Crystal record: SnC3O8 (C2/m)

This crystal was derived from SnSi3O8 (C2/m; itself made from SiO2 by substitution) by replacing Si by C.

Method
PBE: plane-wave DFT (GPAW), gave the structure

Computing times, on virtual CPUs of a shared server
Method | k-points | One run
PBE (GPAW) | 5×5×6 | 4 min on 4 CPUs
SCAN (VASP) | 5×5×6 | not given
One run is the wall time to compute the 12-atom cell from scratch, at fixed geometry with those k-points, plus any analysis of its bands, orbitals and charges, which differs between methods.

The cell's proportions changed by 53% as it relaxed. A machine-learned potential finds that this structure, once disturbed, distorts and gains at least 1262 meV per atom. The formation energy's elemental references include diamond-cubic C.

Structure
data_SnC3O8
_symmetry_space_group_name_H-M 'C2/m'
_symmetry_Int_Tables_number 12
_cell_length_a 10.528
_cell_length_b 4.878
_cell_length_c 5.374
_cell_angle_alpha 90
_cell_angle_beta 96.77
_cell_angle_gamma 90
loop_
_atom_site_label
_atom_site_fract_x
_atom_site_fract_y
_atom_site_fract_z
O1 0.0745 0.3042 0.362
O2 0.832 0 0.1519
O3 0.3173 0 0.1298
C1 0.25 0.25 0
C2 0 0.5 0.5
Sn1 0 0 0.5

Sn has 6 O at 1.87 to 2.42 Å; C has 4 O at 1.49 to 1.65 Å.

Properties
Property | PBE
Formation energy (eV/atom) | 0.210
Volume per atom (Å³) | 11.42
Highest TO phonon at Γ (cm⁻¹) | 1030

It has no band gap in PBE. In Quantum ESPRESSO, PBE gives a formation energy of 0.251 eV/atom. The machine-learned potential SevenNet-0 has no result, as it relaxes the crystal to another structure.

Stability
At 0 K, PBE finds it unstable, with imaginary vibration at the zone centre (down to 850i cm⁻¹). In PBE it is unstable against its elements.